Relaxed structures: MgRuGa

The outermost plane of Ga on both faces of a (110) film of MgRuGa was replaced by Al, In or Sn. The film has 18 atoms in its cell. They relaxed, at the in-plane lattice that an earlier step gave it.

A (110) film of MgRuGa, about 14 Å thick, relaxed in PBEsol:
18
Lattice="5.0428 -0.0007 0 -2.0016 4.0232 0 0 0 24.2311" pbc="T T F"
Ga 1.613 0.802 6.435
Mg -0.931 2.046 6.42
Ru 1.574 3.293 6.609
Ru 2.646 1.316 8.743
Mg 0.001 0 8.758
Ga 0.56 2.788 8.766
Ga 1.599 0.796 10.974
Mg 4.037 2.009 11.015
Ru 1.597 3.304 10.979
Mg 3.037 4.02 13.216
Ru 2.597 1.292 13.252
Ga 0.598 2.807 13.257
Ga 1.561 0.776 15.465
Mg -1 2.012 15.473
Ru 1.645 3.328 15.488
Ru 2.575 1.281 17.622
Mg 0.07 0.035 17.811
Ga 0.612 2.814 17.796

A (110) film of MgRuGa, about 14 Å thick, relaxed in r2SCAN:
18
Lattice="5.0428 -0.0007 0 -2.0016 4.0232 0 0 0 24.2311" pbc="T T F"
Ga 1.602 0.797 6.414
Mg -0.935 2.044 6.417
Ru 1.581 3.296 6.568
Ru 2.647 1.317 8.729
Ga 0.569 2.793 8.743
Mg 3.038 4.021 8.741
Ga 1.6 0.796 10.97
Mg 4.035 2.008 11.007
Ru 1.6 3.306 10.973
Mg 3.034 4.019 13.224
Ru 2.601 1.294 13.258
Ga 0.6 2.808 13.261
Ga 1.57 0.781 15.489
Mg 4.039 2.009 15.49
Ru 1.646 3.328 15.502
Ru 2.581 1.284 17.663
Mg 0.066 0.033 17.814
Ga 0.602 2.809 17.817

A (110) film of MgRuGa, about 14 Å thick, with Al for the outermost Ga, relaxed in PBEsol:
18
Lattice="5.0428 -0.0007 0 -2.0016 4.0232 0 0 0 24.3921" pbc="T T F"
Mg -0.933 2.045 6.459
Al 1.616 0.804 6.604
Ru 1.629 3.32 6.666
Ru 2.644 1.315 8.84
Ga 0.557 2.787 8.802
Mg 3.032 4.018 8.866
Ru 1.575 3.293 11.048
Ga 1.588 0.79 11.063
Mg 4.028 2.004 11.101
Ru 2.576 1.282 13.344
Ga 0.587 2.802 13.329
Mg 3.027 4.015 13.292
Mg 4.033 2.006 15.526
Ga 1.558 0.775 15.59
Ru 1.643 3.327 15.552
Ru 2.63 1.308 17.726
Al 0.616 2.816 17.788
Mg 0.068 0.034 17.933

A (110) film of MgRuGa, about 14 Å thick, with Al for the outermost Ga, relaxed in r2SCAN:
18
Lattice="5.0428 -0.0007 0 -2.0016 4.0232 0 0 0 24.3921" pbc="T T F"
Mg -0.936 2.044 6.458
Al 1.614 0.803 6.591
Ru 1.632 3.321 6.627
Ru 2.647 1.317 8.826
Ga 0.563 2.789 8.78
Mg 3.028 4.016 8.848
Ru 1.578 3.295 11.042
Ga 1.588 0.79 11.058
Mg 4.025 2.002 11.094
Ru 2.579 1.283 13.35
Ga 0.587 2.801 13.334
Mg 3.024 4.014 13.298
Mg 4.028 2.004 15.544
Ga 1.563 0.778 15.612
Ru 1.646 3.328 15.566
Ru 2.632 1.31 17.765
Al 0.613 2.814 17.801
Mg 0.065 0.032 17.934

A (110) film of MgRuGa, about 14 Å thick, with In for the outermost Ga, relaxed in PBEsol:
18
Lattice="5.0428 -0.0007 0 -2.0016 4.0232 0 0 0 24.3921" pbc="T T F"
In 1.421 0.707 6.236
Mg 4.023 2.002 6.534
Ru 1.719 3.365 6.671
Ru 2.638 1.313 8.819
Ga 0.617 2.816 8.793
Mg 0.037 0.018 8.876
Ga 1.624 0.808 11.059
Mg -0.99 2.017 11.078
Ru 1.607 3.309 11.061
Mg 0.011 0.005 13.314
Ru 2.607 1.297 13.331
Ga 0.624 2.82 13.333
Mg -0.964 2.03 15.516
Ga 1.617 0.805 15.599
Ru 1.637 3.324 15.573
Ru 2.72 1.353 17.722
Mg 3.022 4.013 17.858
In 0.42 2.719 18.156

A (110) film of MgRuGa, about 14 Å thick, with In for the outermost Ga, relaxed in r2SCAN:
18
Lattice="5.0428 -0.0007 0 -2.0016 4.0232 0 0 0 24.3921" pbc="T T F"
In 1.417 0.705 6.187
Mg 4.018 1.999 6.542
Ru 1.722 3.366 6.616
Ru 2.64 1.313 8.812
Ga 0.628 2.822 8.761
Mg 0.034 0.017 8.851
Ga 1.625 0.809 11.057
Mg -0.994 2.015 11.069
Ru 1.607 3.309 11.052
Mg 0.006 0.003 13.323
Ru 2.608 1.297 13.34
Ga 0.625 2.82 13.335
Mg -0.967 2.028 15.541
Ga 1.628 0.81 15.631
Ru 1.639 3.325 15.58
Ru 2.723 1.355 17.776
Mg 3.017 4.01 17.85
In 0.416 2.717 18.205

A (110) film of MgRuGa, about 14 Å thick, with Sn for the outermost Ga, relaxed in PBEsol:
18
Lattice="5.0428 -0.0007 0 -2.0016 4.0232 0 0 0 24.3921" pbc="T T F"
Sn 1.472 0.732 6.266
Mg -0.997 2.014 6.529
Ru 1.705 3.358 6.66
Ru 2.597 1.292 8.812
Ga 0.61 2.813 8.812
Mg 0.02 0.01 8.866
Ga 1.611 0.801 11.07
Mg -0.991 2.016 11.068
Ru 1.626 3.319 11.075
Mg 0.01 0.005 13.324
Ru 2.627 1.307 13.318
Ga 0.61 2.813 13.322
Mg -0.981 2.022 15.526
Ga 1.61 0.801 15.58
Ru 1.596 3.304 15.58
Ru 2.706 1.346 17.733
Mg 0.004 0.002 17.863
Sn 0.471 2.744 18.127

A (110) film of MgRuGa, about 14 Å thick, with Sn for the outermost Ga, relaxed in r2SCAN:
18
Lattice="5.0428 -0.0007 0 -2.0016 4.0232 0 0 0 24.3921" pbc="T T F"
Sn 1.458 0.726 6.235
Mg 4.04 2.01 6.541
Ru 1.711 3.361 6.612
Mg 0.016 0.008 8.848
Ru 2.599 1.293 8.797
Ga 0.614 2.815 8.791
Ga 1.613 0.803 11.069
Mg -0.991 2.017 11.06
Ru 1.635 3.323 11.068
Mg 0.01 0.005 13.332
Ru 2.636 1.312 13.324
Ga 0.613 2.814 13.323
Mg -0.985 2.02 15.544
Ga 1.614 0.803 15.601
Ru 1.598 3.305 15.595
Ru 2.712 1.349 17.78
Mg 3.039 4.022 17.852
Sn 0.457 2.737 18.157
